Monoclinic KNaCeCl6 from first principles

This crystal was derived from K2PuCl6 (C2/m) by replacing 50% of the K by Na in an ordered pattern, then replacing Pu by Ce.

How was it computed?
The geometry is from PBEsol (VASP, 500 eV cutoff) under symmetry constraints. Single-point runs followed with the hybrid HSE06 (VASP). Values from the machine-learned potential MACE-MPA-0 follow a separate relaxation.

Computing times, on virtual CPUs of a shared Intel Xeon server
Method | k-points | One run
PBEsol (VASP) | 5×5×5 | 2.5 min on 4 CPUs
r2SCAN (VASP) | 5×5×5 | 6.7 min on 2 CPUs
N12-SX (VASP) | 2×2×2 | 6.5 min on 6 CPUs
HSE06 (VASP) | 2×2×2 | 2.3 min on 6 CPUs
MACE-MPA-0 | n/a | under 1 s on 1 CPU
One run is the wall time to compute the 9-atom cell from scratch, at fixed geometry with those k-points, plus any analysis of its bands, orbitals and charges, which differs between methods. Semilocal runs correct the energies, forces and stresses of N12-SX (VASP) and HSE06 (VASP) for a coarse k-mesh, and a single run's time leaves them out.

The HSE06 k-mesh is coarse, which can put its gap about 0.1 eV off.

What does the calculation predict?
Band gap (eV): PBEsol gives 1.77, HSE06 gives 3.39
Formation energy (eV/atom): PBEsol gives −1.944, MACE-MPA-0 gives −2.073
Volume per atom (Å³): PBEsol gives 29.78, MACE-MPA-0 gives 33.60

In PBEsol the gap is direct; the valence edge is mainly Cl p; the conduction edge is mainly Ce f. The Bethe-Salpeter method HSE06+BSE in the program VASP has no result, as it failed a test of convergence.

What is known of its stability?
At 0 K, MACE-MPA-0 finds it unstable against strain.

Where are the atoms?
The crystal is monoclinic (Cm). Its primitive cell in JSON:
{"lattice_angstrom": [[-7.1616, -0.0334, -0.0519], [-3.446, 6.278, -0.0519], [3.3676, -1.9825, -5.9135]], "species": ["Cl", "Cl", "Cl", "Cl", "Cl", "Cl", "Na", "K", "Ce"], "fractional": [[0.232, 0.232, 0.0738], [0.7597, 0.7597, 0.8728], [0.8301, 0.303, 0.325], [0.1963, 0.6764, 0.7081], [0.6764, 0.1963, 0.7081], [0.303, 0.8301, 0.325], [0.2461, 0.2461, 0.6894], [0.7561, 0.7561, 0.2947], [0.0004, 0.0004, 0.0029]]}